Crystal record: Cu6In3AlGa2O12 (P-31m)

Cu6In3AlGa2O12 was modelled from Cu2InGaO4 (P-3m1; itself made from CuInO2 by substitution) by replacing 33.3% of the Ga by Al in an ordered pattern.

Structure relaxed by PBE in the program VASP. Also run on that structure: PBE+U (Quantum ESPRESSO; U = 6 eV on Cu 3d with atomic projectors) and r2SCAN+D4 (VASP). Relaxed separately: the machine-learned potential MACE-MPA-0.

Computing times, on virtual CPUs of a shared server
Method | k-points | One run
PBE (VASP) | 5×5×2 | not given
PBE+U (Quantum ESPRESSO) | 5×5×2 | 7.6 min on 6 CPUs
r2SCAN+D4 (VASP) | 5×5×2 | not given
MACE-MPA-0 | n/a | under 1 s on 1 CPU
One run is the wall time to compute the 24-atom cell from scratch, at fixed geometry with those k-points, plus any analysis of its bands, orbitals and charges, which differs between methods.

data_Cu6In3AlGa2O12
_symmetry_space_group_name_H-M 'P-31m'
_symmetry_Int_Tables_number 162
_cell_length_a 5.48
_cell_length_b 5.48
_cell_length_c 11.67
_cell_angle_alpha 90
_cell_angle_beta 90
_cell_angle_gamma 120
loop_
_atom_site_label
_atom_site_fract_x
_atom_site_fract_y
_atom_site_fract_z
O1 0 0.6784 0.0809
O2 0 0.3333 0.5999
Cu1 0 0.6726 0.2407
Al1 0 0 0
Ga1 0.3333 0.6667 0
In1 0 0 0.5
In2 0.3333 0.6667 0.5

Al has 6 O at 2.00 Å; In has 6 O at 2.17 Å; Ga has 6 O at 2.09 Å.

Property | Method and value
Band gap (eV) | PBE gives 0.45, PBE+U gives 0.84, r2SCAN+D4 gives 0.74
Formation energy (eV/atom) | PBE gives −1.293, MACE-MPA-0 gives −1.434
Volume per atom (Å³) | PBE gives 12.64, MACE-MPA-0 gives 12.72
Bulk modulus (GPa) | MACE-MPA-0 gives 129
Harmonic-mean electron mass (m_e) | PBE gives 0.471

In PBE the gap is nearly direct in this ordered cell; the valence edge is mainly Cu d; the conduction edge is mainly Cu d, O s and In s.

At 0 K, MACE-MPA-0 finds no imaginary vibration at the zone centre.